Relaxed structures: HfSnS4

A uniaxial stress strained HfSnS4 along [11-20]. Positive strain is tensile. The atoms and the rest of the lattice relaxed, so that the only stress is the imposed one.

HfSnS4 (P-3m1), relaxed in r2SCAN+D3(BJ) (VASP):
{"group": "P-3m1", "cell": {"a": 3.638, "c": 11.81}, "sites": [["Hf", "1a", 0, 0, 0], ["S", "2d", "1/3", "2/3", 0.3756], ["S", "2d", "1/3", "2/3", 0.8793], ["Sn", "1b", 0, 0, 0.5]]}

HfSnS4 (P-3m1), -1.6% uniaxial strain along [11-20], relaxed in r2SCAN+D3(BJ) (VASP):
{"group": "C2/m", "cell": {"a": 6.323, "b": 3.58, "c": 11.852, "beta": 90.24}, "sites": [["Hf", "2a", 0, 0, 0], ["S", "4i", 0.1661, 0.5, 0.3754], ["S", "4i", 0.1671, 0.5, 0.8789], ["Sn", "2c", 0, 0, 0.5]]}

HfSnS4 (P-3m1), -1.6% uniaxial strain along [11-20], relaxed in rev-vdW-DF2 (VASP):
{"group": "C2/m", "cell": {"a": 6.339, "b": 3.589, "c": 11.746, "beta": 90.24}, "sites": [["Hf", "2a", 0, 0, 0], ["S", "4i", 0.1663, 0.5, 0.3719], ["S", "4i", 0.1672, 0.5, 0.8766], ["Sn", "2c", 0, 0, 0.5]]}

HfSnS4 (P-3m1), -0.8% uniaxial strain along [11-20], relaxed in r2SCAN+D3(BJ) (VASP):
{"group": "C2/m", "cell": {"a": 6.312, "b": 3.609, "c": 11.831, "beta": 90.11}, "sites": [["Hf", "2a", 0, 0, 0], ["S", "4i", 0.1664, 0.5, 0.3755], ["S", "4i", 0.1669, 0.5, 0.8791], ["Sn", "2c", 0, 0, 0.5]]}

HfSnS4 (P-3m1), -0.8% uniaxial strain along [11-20], relaxed in rev-vdW-DF2 (VASP):
{"group": "C2/m", "cell": {"a": 6.329, "b": 3.618, "c": 11.727, "beta": 90.12}, "sites": [["Hf", "2a", 0, 0, 0], ["S", "4i", 0.1665, 0.5, 0.3721], ["S", "4i", 0.1669, 0.5, 0.8769], ["Sn", "2c", 0, 0, 0.5]]}

HfSnS4 (P-3m1), +0.8% uniaxial strain along [11-20], relaxed in r2SCAN+D3(BJ) (VASP):
{"group": "C2/m", "cell": {"a": 6.291, "b": 3.667, "c": 11.789, "beta": 90.12}, "sites": [["Hf", "2a", 0, 0, 0], ["S", "4i", 0.1665, 0.5, 0.1205], ["S", "4i", 0.167, 0.5, 0.6242], ["Sn", "2c", 0, 0, 0.5]]}

HfSnS4 (P-3m1), +0.8% uniaxial strain along [11-20], relaxed in rev-vdW-DF2 (VASP):
{"group": "C2/m", "cell": {"a": 6.307, "b": 3.677, "c": 11.717, "beta": 90.11}, "sites": [["Hf", "2a", 0, 0, 0], ["S", "4i", 0.1664, 0.5, 0.1223], ["S", "4i", 0.1669, 0.5, 0.6273], ["Sn", "2c", 0, 0, 0.5]]}

HfSnS4 (P-3m1), +1.6% uniaxial strain along [11-20], relaxed in r2SCAN+D3(BJ) (VASP):
{"group": "C2/m", "cell": {"a": 6.28, "b": 3.697, "c": 11.767, "beta": 90.22}, "sites": [["Hf", "2a", 0, 0, 0], ["S", "4i", 0.1662, 0.5, 0.1202], ["S", "4i", 0.1673, 0.5, 0.6241], ["Sn", "2c", 0, 0, 0.5]]}

HfSnS4 (P-3m1), +1.6% uniaxial strain along [11-20], relaxed in rev-vdW-DF2 (VASP):
{"group": "C2/m", "cell": {"a": 6.296, "b": 3.706, "c": 11.697, "beta": 90.2}, "sites": [["Hf", "2a", 0, 0, 0], ["S", "4i", 0.166, 0.5, 0.122], ["S", "4i", 0.167, 0.5, 0.6272], ["Sn", "2c", 0, 0, 0.5]]}

HfSnS4 (P-3m1), +1.6% uniaxial strain along [11-20], other dimensions held, relaxed in r2SCAN+D3(BJ) (VASP):
{"group": "C2/m", "cell": {"a": 6.302, "b": 3.697, "c": 11.81, "beta": 90.0}, "sites": [["Hf", "2a", 0, 0, 0], ["S", "4i", 0.1656, 0.5, 0.1196], ["S", "4i", 0.1666, 0.5, 0.6236], ["Sn", "2c", 0, 0, 0.5]]}

HfSnS4 (P-3m1), +1.6% uniaxial strain along [11-20], other dimensions held, relaxed in rev-vdW-DF2 (VASP):
{"group": "C2/m", "cell": {"a": 6.318, "b": 3.706, "c": 11.72, "beta": 90.0}, "sites": [["Hf", "2a", 0, 0, 0], ["S", "4i", 0.1656, 0.5, 0.1216], ["S", "4i", 0.1665, 0.5, 0.6269], ["Sn", "2c", 0, 0, 0.5]]}
